Relaxed structures: MgHgZn2Te4

The Zn and Hg atoms of MgHgZn2Te4 were arranged in different patterns on the sites that they share. All patterns used one cell of 16 atoms with 6 of these sites, and the atoms and the lattice relaxed.

MgHgZn2Te4 (C2), relaxed in HSE06 (VASP):
{"group": "C2", "cell": {"a": 8.97, "b": 12.573, "c": 6.343, "beta": 135.0}, "sites": [["Hg", "2b", 0, 0.25, 0.5], ["Mg", "2a", 0, 0.0001, 0], ["Te", "4c", 0.2298, 0.6236, 0.9763], ["Te", "4c", 0.2466, 0.8768, 0.5168], ["Zn", "2a", 0, 0.5002, 0], ["Zn", "2b", 0, 0.7502, 0.5]]}

MgHgZn2Te4 (C2), relaxed in PBEsol (Quantum ESPRESSO):
{"group": "C2", "cell": {"a": 8.904, "b": 12.425, "c": 6.297, "beta": 134.98}, "sites": [["Hg", "2b", 0, 0.2496, 0.5], ["Mg", "2a", 0, 0.9999, 0], ["Te", "4c", 0.2269, 0.6234, 0.48], ["Te", "4c", 0.2471, 0.8763, 0.9743], ["Zn", "2a", 0, 0.4998, 0], ["Zn", "2b", 0, 0.7501, 0.5]]}

MgHgZn2Te4 (C2), relaxed in r2SCAN (VASP):
{"group": "C2", "cell": {"a": 8.961, "b": 12.517, "c": 6.338, "beta": 134.98}, "sites": [["Hg", "2b", 0, 0.2493, 0.5], ["Mg", "2a", 0, 0.9996, 0], ["Te", "4c", 0.2275, 0.6229, 0.482], ["Te", "4c", 0.2464, 0.8767, 0.9741], ["Zn", "2a", 0, 0.5002, 0], ["Zn", "2b", 0, 0.7504, 0.5]]}

MgHgZn2Te4 (Aem2), relaxed in PBEsol (Quantum ESPRESSO):
{"group": "Aem2", "cell": {"a": 8.901, "b": 8.883, "c": 12.472}, "sites": [["Hg", "4a", 0, 0, 0.4992], ["Mg", "4c", 0.2565, 0.25, 0.7498], ["Te", "4c", 0.0118, 0.25, 0.1369], ["Te", "4c", 0.4915, 0.25, 0.1173], ["Te", "8d", 0.263, 0.0097, 0.3738], ["Zn", "4b", 0.5, 0, 0.0002], ["Zn", "4c", 0.2608, 0.25, 0.2501]]}

MgHgZn2Te4 (Aem2), relaxed in r2SCAN (VASP):
{"group": "Aem2", "cell": {"a": 8.962, "b": 8.935, "c": 12.565}, "sites": [["Hg", "4a", 0, 0, 0.4993], ["Mg", "4c", 0.2565, 0.25, 0.7501], ["Te", "4c", 0.0108, 0.25, 0.1375], ["Te", "4c", 0.4925, 0.25, 0.1177], ["Te", "8d", 0.2632, 0.0091, 0.3735], ["Zn", "4b", 0.5, 0, 0.4998], ["Zn", "4c", 0.2607, 0.25, 0.2498]]}

MgHgZn2Te4 (Ama2), relaxed in PBEsol (Quantum ESPRESSO):
{"group": "Ama2", "cell": {"a": 8.899, "b": 8.904, "c": 12.463}, "sites": [["Hg", "4a", 0, 0, 0.0018], ["Mg", "4b", 0.25, 0.2563, 0.7497], ["Te", "4b", 0.25, 0.0126, 0.3798], ["Te", "4b", 0.25, 0.4933, 0.3668], ["Te", "8c", 0.01, 0.2612, 0.1266], ["Zn", "4a", 0, 0, 0.4995], ["Zn", "4b", 0.25, 0.2496, 0.2503]]}

MgHgZn2Te4 (Ama2), relaxed in r2SCAN (VASP):
{"group": "Ama2", "cell": {"a": 8.954, "b": 8.962, "c": 12.56}, "sites": [["Hg", "4a", 0, 0, 0.0022], ["Mg", "4b", 0.25, 0.255, 0.7501], ["Te", "4b", 0.25, 0.0114, 0.3789], ["Te", "4b", 0.25, 0.4932, 0.367], ["Te", "8c", 0.009, 0.2613, 0.1269], ["Zn", "4a", 0, 0, 0.4993], ["Zn", "4b", 0.25, 0.25, 0.2499]]}
